Crystal record: Cd8O2SeS5 (Pm)

This crystal was modelled from Cd4OS3 (Pmn21) by replacing 16.7% of the S by Se in an ordered pattern.

Method
HSE06: hybrid DFT (VASP), gave the structure
r2SCAN: meta-GGA DFT (VASP), relaxed for itself
SevenNet-l3i5+D3(BJ): machine-learned potential, relaxed for itself

Computing times, on virtual CPUs of a shared Intel Xeon server
Method | k-points | One run
HSE06 (VASP) | 2×2×2 | 4.8 min on 16 CPUs
r2SCAN (VASP) | 3×4×4 | 2.9 min on 8 CPUs
SevenNet-l3i5+D3(BJ) | n/a | under 1 s on 1 CPU
One run is the wall time to compute the 16-atom cell from scratch, at fixed geometry with those k-points, plus any analysis of its bands, orbitals and charges, which differs between methods. Semilocal runs correct the energies, forces and stresses of HSE06 (VASP) for a coarse k-mesh, and a single run's time leaves them out.

The formation energy's elemental references include the S8 molecule. The HSE06 k-mesh is coarse, which can put its gap about 0.1 eV off.

Properties
Property | Method and value
Band gap (eV) | HSE06 gives 1.73, r2SCAN gives 1.08
Formation energy (eV/atom) | HSE06 gives −0.798, r2SCAN gives −0.869, SevenNet-l3i5+D3(BJ) gives −0.737
Volume per atom (Å³) | HSE06 gives 23.32, r2SCAN gives 23.25, SevenNet-l3i5+D3(BJ) gives 23.10
Bulk modulus (GPa) | SevenNet-l3i5+D3(BJ) gives 64

In HSE06 the gap is direct; the conduction edge is mainly Cd s and S s. PBEsol in the program VASP disagrees on the band gap, giving 0.58 eV. Local-orbital WC in the program SIESTA disagrees on the band gap, giving 0.63 eV.

Stability
At 0 K, SevenNet-l3i5+D3(BJ) finds no imaginary vibration in a supercell of 64 atoms.

Structure
The crystal is monoclinic (Pm). Its primitive cell in fractional coordinates:
a, b, c = 8.1, 7.02, 6.562 Å; α, β, γ = 90.04°, 90°, 90°
O 0 0.1774 0.8882
O 0.5 0.8267 0.389
Se 0 0.8463 0.3871
S 0.5 0.1542 0.8911
S 0.249 0.6687 0.8878
S 0.2564 0.3286 0.3876
S 0.751 0.6687 0.8878
S 0.7436 0.3286 0.3876
Cd 0 0.873 0.9822
Cd 0.5 0.1246 0.5022
Cd 0 0.1908 0.5503
Cd 0.5 0.823 0.0506
Cd 0.2294 0.3206 0.9991
Cd 0.2775 0.6742 0.5001
Cd 0.7706 0.3206 0.9991
Cd 0.7225 0.6742 0.5001